Relaxed structures: In3GaSe2S2

In strained In3GaSe2S2, one In atom in 12 (site 1 of 3) was replaced by Zn or Cd. All runs used one cell of 32 atoms, in which the atoms and the lattice normal to the strained plane relaxed.

In3GaSe2S2 (P3m1), under -3% of biaxial strain in the (0001) plane, relaxed in PBE+D3(BJ) (VASP):
{"group": "P3m1", "cell": {"a": 3.768, "c": 16.664}, "sites": [["Ga", "1a", 0, 0, 0.3334], ["In", "1a", 0, 0, 0.1765], ["In", "1c", "2/3", "1/3", 0.6652], ["In", "1c", "2/3", "1/3", 0.8325], ["S", "1a", 0, 0, 0.59], ["S", "1a", 0, 0, 0.9073], ["Se", "1c", "2/3", "1/3", 0.0905], ["Se", "1c", "2/3", "1/3", 0.4045]]}

Zn substituting for In (site 1 of 3) in In3GaSe2S2 (P3m1), under -3% of biaxial strain in the (0001) plane, 1 in 12, spin-polarized, relaxed in PBE+D3(BJ) (VASP):
{"group": "P3m1", "cell": {"a": 7.537, "c": 16.256}, "sites": [["Ga", "1c", "2/3", "1/3", 0.6634], ["Ga", "3d", 0.1666, 0.3331, 0.6632], ["In", "1a", 0, 0, 0.1833], ["In", "1c", "2/3", "1/3", 0.8247], ["In", "3d", 0.0011, 0.5005, 0.1652], ["In", "3d", 0.0014, 0.5007, 0.3362], ["In", "3d", 0.1664, 0.3328, 0.8241], ["S", "1c", "2/3", "1/3", 0.0889], ["S", "1c", "2/3", "1/3", 0.4118], ["S", "3d", 0.1616, 0.3232, 0.093], ["S", "3d", 0.1618, 0.3237, 0.4079], ["Se", "1a", 0, 0, 0.5911], ["Se", "1a", 0, 0, 0.9121], ["Se", "3d", 0.0002, 0.5001, 0.5913], ["Se", "3d", 0.0009, 0.5004, 0.9119], ["Zn", "1a", 0, 0, 0.3467]]}

Cd substituting for In (site 1 of 3) in In3GaSe2S2 (P3m1), under -3% of biaxial strain in the (0001) plane, 1 in 12, spin-polarized, relaxed in PBE+D3(BJ) (VASP):
{"group": "P3m1", "cell": {"a": 7.537, "c": 16.33}, "sites": [["Cd", "1a", 0, 0, 0.3358], ["Ga", "1c", "2/3", "1/3", 0.6641], ["Ga", "3d", 0.1665, 0.333, 0.6639], ["In", "1a", 0, 0, 0.1687], ["In", "1c", "2/3", "1/3", 0.8245], ["In", "3d", 0.003, 0.5015, 0.1673], ["In", "3d", 0.006, 0.503, 0.3383], ["In", "3d", 0.1666, 0.3332, 0.824], ["S", "1c", "2/3", "1/3", 0.0922], ["S", "1c", "2/3", "1/3", 0.4103], ["S", "3d", 0.1667, 0.3334, 0.0893], ["S", "3d", 0.1673, 0.3346, 0.4137], ["Se", "1a", 0, 0, 0.592], ["Se", "1a", 0, 0, 0.9113], ["Se", "3d", 0.0004, 0.5002, 0.9114], ["Se", "3d", 0.5, 0, 0.5925]]}
